Relaxed structures: IrPt3

Films of IrPt3 with (100) faces were cut to different thicknesses. Each has the bulk's composition, and bare surfaces. Indices refer to the conventional cell of the ordered crystal (P4/nmm). On the cubic axes of the simpler crystal in which Ir and Pt aren't told apart, (100) is of the type {110}. The in-plane lattice was held at the bulk's, and all atoms relaxed.

The (100) surface of IrPt3 (P4/nmm), 4.1 Å film, relaxed in PBEsol:
12
Lattice="2.7448 0 0 0 15.704 0 0 0 15.7469" pbc="T T F"
Pt 1.372 12.855 6.486
Ir 1.372 0.831 6.644
Pt 1.372 4.863 6.606
Pt 1.372 8.926 6.604
Pt 0 2.811 7.873
Pt 0 6.89 7.873
Pt 0 10.959 7.873
Ir 0 14.673 7.873
Ir 1.372 0.831 9.103
Pt 1.372 4.863 9.141
Pt 1.372 8.926 9.143
Pt 1.372 12.855 9.261

The (100) surface of IrPt3 (P4/nmm), 5.5 Å film, relaxed in PBEsol:
16
Lattice="2.7448 0 0 0 15.704 0 0 0 17.1203" pbc="T T F"
Pt 0 1.708 6.221
Ir 1.372 15.219 6.463
Pt 1.372 12.728 7.105
Pt 0 5.926 7.337
Pt 1.372 3.664 7.432
Pt 1.372 8.199 7.414
Pt 0 10.494 7.403
Ir 1.372 1.167 8.545
Ir 0 14.537 8.576
Pt 1.372 5.21 9.717
Pt 0 7.505 9.707
Pt 0 12.04 9.688
Pt 1.372 9.778 9.783
Pt 0 2.976 10.015
Ir 0 0.485 10.657
Pt 1.372 13.996 10.899

The (100) surface of IrPt3 (P4/nmm), 6.9 Å film, relaxed in PBEsol:
20
Lattice="2.7448 0 0 0 15.704 0 0 0 18.4937" pbc="T T F"
Pt 1.372 8.859 6.645
Pt 1.372 12.919 6.565
Ir 1.372 0.866 6.671
Pt 1.372 4.865 6.655
Pt 0 10.885 7.701
Pt 0 2.83 7.766
Pt 0 6.865 7.778
Ir 0 14.753 7.87
Ir 1.372 0.908 9.247
Pt 1.372 4.856 9.247
Pt 1.372 8.892 9.247
Pt 1.372 12.76 9.247
Ir 0 14.753 10.624
Pt 0 2.83 10.728
Pt 0 6.865 10.716
Pt 0 10.885 10.793
Ir 1.372 0.866 11.823
Pt 1.372 4.865 11.839
Pt 1.372 8.859 11.848
Pt 1.372 12.919 11.929

The (100) surface of IrPt3 (P4/nmm), 8.2 Å film, relaxed in PBEsol:
24
Lattice="2.7448 0 0 0 15.704 0 0 0 19.8671" pbc="T T F"
Ir 1.372 0.761 6.646
Pt 1.372 4.87 6.602
Pt 1.372 8.905 6.629
Pt 1.372 12.901 6.601
Pt 0 2.8 7.633
Pt 0 6.882 7.749
Pt 0 10.89 7.812
Ir 0 14.701 7.959
Ir 1.372 0.911 9.225
Pt 1.372 4.883 9.227
Pt 1.372 8.853 9.284
Pt 1.372 12.804 9.375
Pt 0 2.9 10.493
Pt 0 6.851 10.584
Pt 0 10.821 10.64
Ir 0 14.793 10.643
Ir 1.372 1.003 11.908
Pt 1.372 4.814 12.055
Pt 1.372 8.822 12.118
Pt 1.372 12.904 12.234
Pt 0 6.799 13.239
Ir 0 14.943 13.222
Pt 0 2.803 13.266
Pt 0 10.834 13.265
